Computed properties of Sn4AsF4Cl (Cm)

The starting structure is that of Sn2OF2 (C2/m), with O replaced by equal parts of As and Cl in one ordered arrangement.

We optimised the atoms and lattice with plane-wave rev-vdW-DF2 in VASP, keeping the symmetry. We then ran the hybrid HSE06@PBE (GPAW) and MS2 (GPAW) on the result.

Computing times, on virtual CPUs of a shared server
Method | k-points | One run
rev-vdW-DF2 (VASP) | 4×4×4 | not given
MS2 (GPAW) | 4×4×4 | 3.6 min on 8 CPUs
HSE06@PBE (GPAW) | 2×2×3 | 1.7 min on 2 CPUs
One run is the wall time to compute the 10-atom cell from scratch, at fixed geometry with those k-points, plus any analysis of its bands, orbitals and charges, which differs between methods.

The HSE06@PBE k-mesh misses a band edge, which was reached by a step of 0.13 eV along the rev-vdW-DF2 bands. In rev-vdW-DF2, the conduction edge lies off the points of symmetry and was only roughly located, which at times puts the electron mass 10% or more off.

Monoclinic, Cm (No. 8), with a = 9.526 Å, b = 7.695 Å, c = 5.804 Å, β = 94.6°
F 4b (0.121, 0.288, 0.865), 4b (0.370, 0.183, 0.135)
Cl 2a (0.308, 0, 0.632)
As 2a (0.698, 0, 0.401)
Sn 4b (0.014, 0.248, 0.482), 2a (0.204, 0, 0.056), 2a (0.779, 0, 0.946)

Property | Method and value
Band gap (eV) | rev-vdW-DF2 gives 0.49, HSE06@PBE gives 0.95, MS2 gives 0.50
Formation energy (eV/atom) | rev-vdW-DF2 gives −1.474
Volume per atom (Å³) | rev-vdW-DF2 gives 21.20
Harmonic-mean electron mass (m_e) | rev-vdW-DF2 gives 0.624, MS2 gives 0.630
Harmonic-mean hole mass (m_e) | MS2 gives 0.42

In rev-vdW-DF2 the gap is indirect; the valence edge is mainly As p, Sn p and Sn s. Local-orbital vdW-DF2 in the program SIESTA disagrees on the volume per atom, giving 25.16 Å³.